Relaxed structures: Ag2ZnSnSTe3

In Ag2ZnSnSTe3, every Ag atom was replaced by Li, Na or Au. Each began in the structure of Ag2ZnSnSTe3, and the atoms and the lattice relaxed within its symmetry.

Ag2ZnSnSTe3 (Cm), relaxed in HISS (our DFT code):
{"group": "Cm", "cell": {"a": 8.436, "b": 8.672, "c": 7.683, "beta": 123.03}, "sites": [["Ag", "4b", 0.4992, 0.2759, 0.9997], ["S", "2a", 0.3717, 0.5, 0.7429], ["Sn", "2a", 0.0024, 0, 0.5261], ["Te", "2a", 0.3927, 0, 0.7772], ["Te", "4b", 0.3916, 0.2412, 0.2827], ["Zn", "2a", 0.0369, 0.5, 0.5375]]}

Ag2ZnSnSTe3 (Cm), relaxed in optB88-vdW (CP2K):
{"group": "Cm", "cell": {"a": 8.607, "b": 8.853, "c": 7.799, "beta": 123.31}, "sites": [["Ag", "4b", 0.4988, 0.2784, 0.9984], ["S", "2a", 0.3694, 0.5, 0.7491], ["Sn", "2a", 0.0021, 0, 0.5259], ["Te", "2a", 0.4004, 0, 0.7847], ["Te", "4b", 0.3896, 0.2369, 0.2765], ["Zn", "2a", 0.0364, 0.5, 0.5392]]}

Li2ZnSnSTe3 (Cm), relaxed in PBEsol (our DFT code):
{"group": "Cm", "cell": {"a": 8.278, "b": 8.559, "c": 7.441, "beta": 123.4}, "sites": [["Li", "4b", 0.4979, 0.2839, 0.9936], ["S", "2a", 0.3731, 0.5, 0.7546], ["Sn", "2a", 0.0021, 0, 0.5248], ["Te", "2a", 0.4039, 0, 0.7995], ["Te", "4b", 0.3879, 0.2369, 0.2704], ["Zn", "2a", 0.0347, 0.5, 0.5417]]}

Li2ZnSnSTe3 (Cm), relaxed in HISS (our DFT code):
{"group": "Cm", "cell": {"a": 8.308, "b": 8.572, "c": 7.514, "beta": 123.23}, "sites": [["Li", "4b", 0.4974, 0.2831, 0.9944], ["S", "2a", 0.3755, 0.5, 0.7513], ["Sn", "2a", 0.0032, 0, 0.5268], ["Te", "2a", 0.3983, 0, 0.7921], ["Te", "4b", 0.389, 0.2413, 0.2752], ["Zn", "2a", 0.0353, 0.5, 0.5394]]}

Li2ZnSnSTe3 (Cm), relaxed in optB88-vdW (CP2K):
{"group": "Cm", "cell": {"a": 8.483, "b": 8.721, "c": 7.529, "beta": 124.04}, "sites": [["Li", "4b", 0.4984, 0.2811, 0.9964], ["S", "2a", 0.3765, 0.5, 0.7612], ["Sn", "2a", 0.0033, 0, 0.5276], ["Te", "2a", 0.4065, 0, 0.8011], ["Te", "4b", 0.3842, 0.239, 0.2647], ["Zn", "2a", 0.0337, 0.5, 0.5366]]}

Na2ZnSnSTe3 (Cm), relaxed in HISS (our DFT code):
{"group": "Cm", "cell": {"a": 8.345, "b": 8.701, "c": 8.26, "beta": 119.61}, "sites": [["Na", "4b", 0.499, 0.2832, 0.0025], ["S", "2a", 0.1409, 0, 0.2805], ["Sn", "2a", 0.4992, 0.5, 0.4756], ["Te", "2a", 0.1226, 0.5, 0.2445], ["Te", "4b", 0.0944, 0.258, 0.6912], ["Zn", "2a", 0.4652, 0, 0.4635]]}

Au2ZnSnSTe3 (Cm), relaxed in PBEsol (our DFT code):
{"group": "Cm", "cell": {"a": 8.558, "b": 8.707, "c": 7.454, "beta": 124.94}, "sites": [["Au", "4b", 0.0022, 0.2283, 0.9975], ["S", "2a", 0.3726, 0.5, 0.7685], ["Sn", "2a", 0.4974, 0.5, 0.5299], ["Te", "2a", 0.4012, 0, 0.7846], ["Te", "4b", 0.3863, 0.2358, 0.2659], ["Zn", "2a", 0.0371, 0.5, 0.5387]]}

Au2ZnSnSTe3 (Cm), relaxed in HISS (our DFT code):
{"group": "Cm", "cell": {"a": 8.519, "b": 8.687, "c": 7.509, "beta": 124.26}, "sites": [["Au", "4b", 0.0002, 0.2286, 0.9993], ["S", "2a", 0.3765, 0.5, 0.7566], ["Sn", "2a", 0.0006, 0, 0.528], ["Te", "2a", 0.3948, 0, 0.7805], ["Te", "4b", 0.3873, 0.2408, 0.2734], ["Zn", "2a", 0.0384, 0.5, 0.5381]]}

Au2ZnSnSTe3 (Cm), relaxed in optB88-vdW (CP2K):
{"group": "Cm", "cell": {"a": 8.692, "b": 8.91, "c": 7.656, "beta": 124.4}, "sites": [["Au", "4b", 0.4831, 0.2772, 0.9942], ["S", "2a", 0.4045, 0.5, 0.7658], ["Sn", "2a", 0.0402, 0.5, 0.5335], ["Te", "2a", 0.3914, 0, 0.7895], ["Te", "4b", 0.3749, 0.2619, 0.2688], ["Zn", "2a", 0.0114, 0, 0.5338]]}

Na2ZnSnSTe3 (Cm), held on the lattice of Ag2ZnSnSTe3, relaxed in r2SCAN (our DFT code):
{"group": "Cm", "cell": {"a": 8.475, "b": 8.709, "c": 7.675, "beta": 123.28}, "sites": [["Na", "4b", 0.0017, 0.211, 0.9967], ["S", "2a", 0.3569, 0.5, 0.7207], ["Sn", "2a", 0.0011, 0, 0.5222], ["Te", "2a", 0.3905, 0, 0.7805], ["Te", "4b", 0.4019, 0.2376, 0.2943], ["Zn", "2a", 0.0294, 0.5, 0.5431]]}

Na2ZnSnSTe3 (Cm), held on the lattice of Ag2ZnSnSTe3, relaxed in PBEsol (our DFT code):
{"group": "Cm", "cell": {"a": 8.448, "b": 8.668, "c": 7.539, "beta": 123.79}, "sites": [["Na", "4b", 0.0259, 0.2074, 0.9916], ["S", "2a", 0.3338, 0.5, 0.7172], ["Sn", "2a", 0.4781, 0.5, 0.5163], ["Te", "2a", 0.3727, 0, 0.7932], ["Te", "4b", 0.4235, 0.2358, 0.2958], ["Zn", "2a", 0.0016, 0.5, 0.5471]]}

Na2ZnSnSTe3 (Cm), held on the lattice of Ag2ZnSnSTe3, relaxed in HISS (our DFT code):
{"group": "Cm", "cell": {"a": 8.437, "b": 8.672, "c": 7.683, "beta": 123.03}, "sites": [["Na", "4b", 0.0015, 0.2114, 0.9969], ["S", "2a", 0.3588, 0.5, 0.7202], ["Sn", "2a", 0.0018, 0, 0.5233], ["Te", "2a", 0.3872, 0, 0.7768], ["Te", "4b", 0.4021, 0.2399, 0.2965], ["Zn", "2a", 0.0302, 0.5, 0.5416]]}

Na2ZnSnSTe3 (Cm), held on the lattice of Ag2ZnSnSTe3, relaxed in optB88-vdW (CP2K):
{"group": "Cm", "cell": {"a": 8.602, "b": 8.855, "c": 7.8, "beta": 123.27}, "sites": [["Na", "4b", 0.0051, 0.213, 0.9974], ["S", "2a", 0.3563, 0.5, 0.7251], ["Sn", "2a", 0.4973, 0.5, 0.521], ["Te", "2a", 0.3894, 0, 0.7827], ["Te", "4b", 0.4029, 0.2372, 0.2911], ["Zn", "2a", 0.0263, 0.5, 0.543]]}
